Relaxed structures: Ta2NbC3

In Ta2NbC3, one C atom in 12 (next to 3 Nb and 3 Ta) was replaced by N or P. All runs used one cell of 24 atoms, in which the atoms and the lattice relaxed.

N substituting for C (next to 3 Nb and 3 Ta) in Ta2NbC3 (P-3m1), 1 in 12, relaxed in r2SCAN (VASP):
{"group": "P3m1", "cell": {"a": 6.32, "c": 7.74}, "sites": [["C", "1b", "1/3", "2/3", 0.1722], ["C", "1c", "2/3", "1/3", 0.4981], ["C", "3d", 0.1655, 0.3311, 0.5014], ["C", "3d", 0.3313, 0.1656, 0.1679], ["C", "3d", 0.5003, 0.0005, 0.8304], ["N", "1a", 0, 0, 0.8282], ["Nb", "1c", "2/3", "1/3", 0.0008], ["Nb", "3d", 0.1733, 0.3466, 0.001], ["Ta", "1a", 0, 0, 0.332], ["Ta", "1b", "1/3", "2/3", 0.6672], ["Ta", "3d", 0.0006, 0.5003, 0.3326], ["Ta", "3d", 0.3418, 0.1709, 0.6672]]}

N substituting for C (next to 3 Nb and 3 Ta) in Ta2NbC3 (P-3m1), 1 in 12, relaxed in PBEsol (VASP):
{"group": "P3m1", "cell": {"a": 6.281, "c": 7.691}, "sites": [["C", "1b", "1/3", "2/3", 0.1702], ["C", "1c", "2/3", "1/3", 0.4984], ["C", "3d", 0.1658, 0.3316, 0.5012], ["C", "3d", 0.3317, 0.1658, 0.1674], ["C", "3d", 0.5001, 0.0003, 0.8314], ["N", "1a", 0, 0, 0.8295], ["Nb", "1c", "2/3", "1/3", 0.0003], ["Nb", "3d", 0.1716, 0.3432, 0.0008], ["Ta", "1a", 0, 0, 0.3324], ["Ta", "1b", "1/3", "2/3", 0.6674], ["Ta", "3d", 0.0003, 0.5001, 0.3326], ["Ta", "3d", 0.3404, 0.1702, 0.6672]]}

P substituting for C (next to 3 Nb and 3 Ta) in Ta2NbC3 (P-3m1), 1 in 12, relaxed in r2SCAN (VASP):
{"group": "P3m1", "cell": {"a": 6.401, "c": 7.851}, "sites": [["C", "1b", "1/3", "2/3", 0.1863], ["C", "1c", "2/3", "1/3", 0.4886], ["C", "3d", 0.166, 0.3319, 0.4995], ["C", "3d", 0.3332, 0.1666, 0.1687], ["C", "3d", 0.5003, 0.0007, 0.8286], ["Nb", "1c", "2/3", "1/3", 0.0005], ["Nb", "3d", 0.1824, 0.3648, 0.0091], ["P", "1a", 0, 0, 0.8381], ["Ta", "1a", 0, 0, 0.3301], ["Ta", "1b", "1/3", "2/3", 0.6681], ["Ta", "3d", 0.0013, 0.5006, 0.3331], ["Ta", "3d", 0.3544, 0.1772, 0.6571]]}

P substituting for C (next to 3 Nb and 3 Ta) in Ta2NbC3 (P-3m1), 1 in 12, relaxed in PBEsol (VASP):
{"group": "P3m1", "cell": {"a": 6.363, "c": 7.793}, "sites": [["C", "1b", "1/3", "2/3", 0.1846], ["C", "1c", "2/3", "1/3", 0.4878], ["C", "3d", 0.166, 0.332, 0.4998], ["C", "3d", 0.3329, 0.1664, 0.1677], ["C", "3d", 0.5002, 0.0004, 0.8299], ["Nb", "1c", "2/3", "1/3", 0.9995], ["Nb", "3d", 0.1813, 0.3626, 0.0097], ["P", "1a", 0, 0, 0.838], ["Ta", "1a", 0, 0, 0.331], ["Ta", "1b", "1/3", "2/3", 0.6681], ["Ta", "3d", 0.0009, 0.5004, 0.333], ["Ta", "3d", 0.3546, 0.1773, 0.6569]]}
